Trigonal Be2BO3Cl from first principles

Be2BO3Cl was modelled from Be2BO3F (R-3c) by replacing F by Cl.

How was it computed?
The geometry is from r2SCAN (VASP, 520 eV cutoff) under symmetry constraints. Single-point runs followed with the hybrid HSE06 (VASP). Values from PBEsol (VASP) follow a separate relaxation.

Computing times, on virtual CPUs of a shared Intel Xeon server
Method | k-points | One run
r2SCAN (VASP) | 7×7×7 | 6.9 min on 2 CPUs
PBEsol (VASP) | 7×7×7 | 2.7 min on 2 CPUs
r2SCAN+rVV10 (VASP) | 7×7×7 | 14 min on 2 CPUs
mBEEF (VASP) | 7×7×7 | 4.1 min on 6 CPUs
DD-PBE0 (VASP) | 4×4×4 | 4.8 min on 16 CPUs
HSE06 (VASP) | 4×4×4 | 4.5 min on 16 CPUs
HSE06+BSE (VASP) | 5×5×5 | 14 min on 16 CPUs
One run is the wall time to compute the 14-atom cell from scratch, at fixed geometry with those k-points, plus any analysis of its bands, orbitals and charges, which differs between methods. One run of DD-PBE0 (VASP) leaves out the run for its permittivity. Semilocal runs correct the energies, forces and stresses of HSE06 (VASP) for a coarse k-mesh, and a single run's time leaves them out. The time of a method with +BSE in its name includes its semilocal bands and screening, but not the run whose gap it borrows.

The cell's proportions changed by 23% as it relaxed. The HSE06 k-mesh is coarse, which can put its gap about 0.05 eV off.

Where are the atoms?
The crystal is trigonal (R-3c). Its primitive cell in extended XYZ format, in Å:
14
Lattice="-4.4372 0 0 2.2186 -3.8427 0 2.2186 1.2809 10.3616" pbc="T T T"
Be 2.219 -1.281 7.311
Be -2.219 -1.281 3.051
Be 0 -2.562 8.232
Be 0 0 2.13
B 0 -2.562 2.59
B 0 0 7.771
O 1.372 -2.562 2.59
O -1.372 0 7.771
O -0.686 -1.373 2.59
O 0.686 -1.188 7.771
O -2.905 0.093 2.59
O 2.905 -2.654 7.771
Cl 2.219 -1.281 5.181
Cl 0 0 0

What does the calculation predict?
Property | r2SCAN | HSE06 | PBEsol
Band gap (eV) | 6.52 | 7.41 | 5.85
Formation energy (eV/atom) | −2.631 | n/a | −2.467
Volume per atom (Å³) | 12.62 | n/a | 12.60
Bulk modulus (GPa) | 102 | n/a | 100

In r2SCAN the gap is direct; the valence edge is mainly Cl p. The hybrid DD-PBE0 in the program VASP disagrees on the band gap, giving 9.33 eV. Excitons were added by the Bethe-Salpeter equation (HSE06+BSE, in VASP), on PBEsol bands moved rigidly to the gap of HSE06. In tests, such excitons' binding energies lay up to 35% above those of published calculations. The ions are held still. In a polar crystal their screening weakens the real binding, at times severalfold if it is well under 1 eV. The equation's k-mesh and limited bands can put its refractive index 5% off, or 10% near the absorption edge. HSE06's gap is often 1 to 3 eV too narrow in a wide-gap crystal, and about 1 eV in a thin film, which puts the excitons too low by as much, and an index up to 15% too high. In HSE06+BSE, the lowest direct exciton's binding energy is 1.17 eV, the lowest bright exciton's energy is 6.24 eV and the mean refractive index at 589 nm is 1.68. The binding energy counts from the smallest direct gap, and that exciton is bright.

What is known of its stability?
At 0 K, PBEsol finds it unstable, with imaginary vibration at the zone centre (down to 27i cm⁻¹).